Relaxed structures: AuAg4CuSn4

Biaxial strain was applied to AuAg4CuSn4 in the (100) plane. Positive strain is tensile. Indices refer to the conventional cell of the ordered crystal (Pm). The atoms and the rest of the lattice relaxed, so that the only stress is the imposed one.

AuAg4CuSn4 (Pm), -0.5% biaxial strain in the (100) plane, relaxed in PBEsol (VASP):
{"group": "Pm", "cell": {"a": 5.977, "b": 4.599, "c": 7.56, "beta": 96.61}, "sites": [["Ag", "1a", 0.2833, 0, 0.1977], ["Ag", "1a", 0.4565, 0, 0.8473], ["Ag", "1b", 0.3485, 0.5, 0.6233], ["Ag", "1b", 0.5542, 0.5, 0.3], ["Au", "1a", 0.9323, 0, 0.8574], ["Cu", "1b", 0.027, 0.5, 0.323], ["Sn", "1a", 0.1199, 0, 0.5277], ["Sn", "1a", 0.7707, 0, 0.1831], ["Sn", "1b", 0.2077, 0.5, 0.9827], ["Sn", "1b", 0.7998, 0.5, 0.6577]]}

AuAg4CuSn4 (Pm), +0.5% biaxial strain in the (100) plane, relaxed in PBEsol (VASP):
{"group": "Pm", "cell": {"a": 5.873, "b": 4.646, "c": 7.636, "beta": 96.22}, "sites": [["Ag", "1a", 0.2811, 0, 0.1947], ["Ag", "1a", 0.4543, 0, 0.8453], ["Ag", "1b", 0.3436, 0.5, 0.6272], ["Ag", "1b", 0.5515, 0.5, 0.304], ["Au", "1a", 0.9349, 0, 0.8567], ["Cu", "1b", 0.0303, 0.5, 0.3221], ["Sn", "1a", 0.1231, 0, 0.5245], ["Sn", "1a", 0.7686, 0, 0.1823], ["Sn", "1b", 0.2102, 0.5, 0.9845], ["Sn", "1b", 0.8024, 0.5, 0.6587]]}

AuAg4CuSn4 (Pm), +1% biaxial strain in the (100) plane, relaxed in PBEsol (VASP):
{"group": "Pm", "cell": {"a": 5.829, "b": 4.669, "c": 7.674, "beta": 96.13}, "sites": [["Ag", "1a", 0.2794, 0, 0.1934], ["Ag", "1a", 0.4536, 0, 0.8444], ["Ag", "1b", 0.3415, 0.5, 0.6285], ["Ag", "1b", 0.5504, 0.5, 0.3057], ["Au", "1a", 0.9362, 0, 0.8568], ["Cu", "1b", 0.0314, 0.5, 0.3216], ["Sn", "1a", 0.1245, 0, 0.5233], ["Sn", "1a", 0.7673, 0, 0.1818], ["Sn", "1b", 0.2123, 0.5, 0.9851], ["Sn", "1b", 0.8035, 0.5, 0.6594]]}

AuAg4CuSn4 (Pm), +1% biaxial strain in the (100) plane, other dimensions held, relaxed in PBEsol (VASP):
{"group": "Pm", "cell": {"a": 5.922, "b": 4.669, "c": 7.674, "beta": 96.45}, "sites": [["Ag", "1a", 0.2815, 0, 0.195], ["Ag", "1a", 0.4533, 0, 0.8463], ["Ag", "1b", 0.345, 0.5, 0.6271], ["Ag", "1b", 0.5522, 0.5, 0.3032], ["Au", "1a", 0.9332, 0, 0.8559], ["Cu", "1b", 0.03, 0.5, 0.3231], ["Sn", "1a", 0.1238, 0, 0.5254], ["Sn", "1a", 0.7693, 0, 0.1815], ["Sn", "1b", 0.2088, 0.5, 0.9844], ["Sn", "1b", 0.8028, 0.5, 0.6583]]}
